Relaxed structures: TlCu3Se2

Films of TlCu3Se2 were cut with (100) or (110) faces. Each has the bulk's composition, and bare surfaces. The in-plane lattice was held at the bulk's, and all atoms relaxed.

The (100) surface of TlCu3Se2 (C2/m), 13.8 Å film, relaxed in HSE06:
24
Lattice="4.0063 0 0 0 8.5808 0 0 0 25.2042" pbc="T T F"
Se 2.003 1.311 6.368
Cu 0 2.761 6.686
Tl 2.003 6.738 7.193
Cu 0 0.738 7.93
Cu 2.003 2.777 8.34
Se 0 4.225 8.636
Se 0 7.655 9.556
Cu 2.003 0.516 9.871
Cu 0 2.38 10.19
Tl 2.003 5.404 10.916
Cu 0 0.348 11.741
Se 2.003 2.109 11.728
Cu 2.003 0.389 13.463
Se 0 7.208 13.477
Tl 0 3.913 14.288
Cu 2.003 6.937 15.014
Cu 0 0.221 15.333
Se 2.003 1.662 15.648
Se 2.003 5.092 16.568
Cu 0 6.54 16.864
Cu 2.003 8.58 17.274
Tl 0 2.579 18.011
Cu 2.003 6.556 18.518
Se 0 8.006 18.836

The (100) surface of TlCu3Se2 (C2/m), 13.8 Å film, relaxed in PBEsol:
24
Lattice="3.8569 0 0 0 8.4986 0 0 0 25.2042" pbc="T T F"
Se 1.928 1.275 6.464
Cu 0 2.701 6.874
Tl 1.928 6.646 7.329
Cu 0 0.726 8.131
Cu 1.928 2.663 8.494
Se 0 4.231 8.702
Se 0 7.522 9.693
Cu 1.928 0.551 9.97
Cu 0 2.349 10.211
Tl 1.928 5.328 11.019
Cu 0 0.379 11.765
Se 1.928 2.148 11.817
Cu 1.928 0.351 13.439
Se 0 7.08 13.387
Tl 0 3.9 14.185
Cu 1.928 6.879 14.994
Cu 0 0.178 15.234
Se 1.928 1.706 15.511
Se 1.928 4.997 16.502
Cu 0 6.565 16.71
Cu 1.928 0.003 17.074
Tl 0 2.582 17.875
Cu 1.928 6.527 18.33
Se 0 7.953 18.74

The (100) surface of TlCu3Se2 (C2/m), 13.8 Å film, relaxed in r2SCAN:
24
Lattice="3.9101 0 0 0 8.6478 0 0 0 25.2042" pbc="T T F"
Se 1.955 1.29 6.393
Cu 0 2.713 6.816
Tl 1.955 6.743 7.237
Cu 0 0.743 8.074
Cu 1.955 2.672 8.429
Se 0 4.239 8.671
Se 0 7.668 9.621
Cu 1.955 0.549 9.925
Cu 0 2.343 10.172
Tl 1.955 5.414 10.973
Cu 0 0.362 11.742
Se 1.955 2.134 11.781
Se 0 7.256 13.423
Cu 1.955 0.38 13.462
Tl 0 3.976 14.231
Cu 1.955 7.047 15.033
Cu 0 0.193 15.28
Se 1.955 1.722 15.583
Se 1.955 5.151 16.533
Cu 0 6.718 16.775
Cu 1.955 8.647 17.13
Tl 0 2.647 17.967
Cu 1.955 6.677 18.388
Se 0 8.099 18.811

The (110) surface of TlCu3Se2 (C2/m), 11.1 Å film, relaxed in HSE06:
36
Lattice="8.5804 -0.1031 0 -2.7016 7.4 0 0 0 23.721" pbc="T T F"
Tl 7.899 1.263 6.332
Se 5.083 2.634 6.607
Cu 3.388 1.137 6.849
Cu 3.307 3.851 7.631
Se 3.869 6.339 7.749
Cu 1.473 6 7.831
Se -0.667 7.057 7.932
Cu 5.298 0.911 8.455
Se 1.27 3.659 8.988
Tl 6.184 4.307 9.083
Cu 2.837 1.856 9.238
Cu 2.969 5.344 9.829
Cu 0.592 6.916 10.099
Tl -0.231 0.711 10.312
Se 4.807 1.466 10.808
Cu 1.041 4.559 11.349
Cu 3.301 3.232 11.437
Se -0.857 5.969 11.815
Se 4.072 5.506 11.906
Cu 2.616 0.844 12.283
Cu 2.174 6.917 12.372
Se 1.11 2.61 12.913
Tl 6.148 3.365 13.409
Cu 2.623 4.559 13.622
Cu 0.246 6.132 13.892
Cu 3.08 2.22 14.482
Tl 5.611 7.066 14.638
Se 4.647 0.417 14.732
Cu 0.619 3.165 15.266
Se 3.882 4.419 15.789
Cu 1.743 5.476 15.89
Se -0.654 5.137 15.972
Cu 2.61 0.225 16.09
Cu 2.528 2.938 16.872
Se 0.834 1.442 17.114
Tl 6.598 2.71 17.389

The (110) surface of TlCu3Se2 (C2/m), 11.1 Å film, relaxed in PBEsol:
36
Lattice="8.4986 -0.0001 0 -2.5899 7.1442 0 0 0 23.721" pbc="T T F"
Se 5.012 2.396 6.811
Tl -0.42 1.52 6.863
Cu 3.246 1.032 7.234
Se 3.941 6.044 7.726
Cu 3.282 3.659 7.777
Cu 1.569 5.663 7.867
Se -0.644 6.484 7.941
Cu 5.218 0.697 8.658
Se 1.272 3.437 9.069
Tl 6.042 4.061 9.253
Cu 2.996 1.914 9.565
Cu 3.085 5.317 9.859
Cu 0.708 6.628 10.02
Tl -0.116 0.592 10.216
Se 4.914 1.442 10.94
Cu 1.224 4.493 11.316
Cu 3.395 3.184 11.675
Se -0.788 5.73 11.762
Cu 2.514 0.837 12.046
Se 4.107 5.435 11.959
Cu 2.095 6.672 12.405
Se 0.995 2.579 12.781
Tl 6.025 3.429 13.505
Cu 2.611 4.537 13.701
Cu 0.234 5.849 13.862
Cu 2.913 2.107 14.156
Tl 5.775 7.104 14.468
Se 4.637 0.584 14.652
Cu 0.691 3.324 15.063
Se 3.963 4.681 15.78
Cu 2.627 0.362 15.944
Cu 1.75 5.502 15.854
Se -0.622 5.121 15.995
Cu 2.663 2.989 16.487
Se 0.897 1.625 16.91
Tl 6.329 2.501 16.858

The (110) surface of TlCu3Se2 (C2/m), 11.1 Å film, relaxed in r2SCAN:
36
Lattice="8.6478 0.0273 0 -2.6123 7.2445 0 0 0 23.721" pbc="T T F"
Tl 8.1 1.434 6.644
Se 5.091 2.445 6.78
Cu 3.327 1.063 7.202
Cu 3.343 3.711 7.737
Se 3.987 6.13 7.712
Cu 1.599 5.756 7.836
Se -0.618 6.604 7.847
Cu 5.273 0.694 8.642
Se 1.318 3.473 9.022
Tl 6.212 4.163 9.185
Cu 3.065 1.972 9.544
Cu 3.089 5.369 9.839
Cu 0.697 6.743 9.966
Tl -0.111 0.607 10.192
Se 4.967 1.476 10.928
Cu 1.223 4.565 11.285
Cu 3.415 3.225 11.697
Se -0.736 5.865 11.787
Se 4.149 5.481 11.934
Cu 2.61 0.877 12.024
Cu 2.19 6.781 12.436
Se 1.059 2.625 12.793
Tl 6.137 3.494 13.529
Cu 2.716 4.603 13.755
Cu 0.324 5.977 13.882
Cu 2.961 2.13 14.177
Tl 5.849 7.21 14.536
Se 4.708 0.628 14.699
Cu 0.752 3.407 15.079
Se 4.031 4.741 15.874
Cu 1.814 5.59 15.885
Cu 2.683 0.39 15.984
Se -0.574 5.215 16.009
Cu 2.699 3.038 16.519
Se 0.935 1.657 16.941
Tl 6.573 2.695 17.077
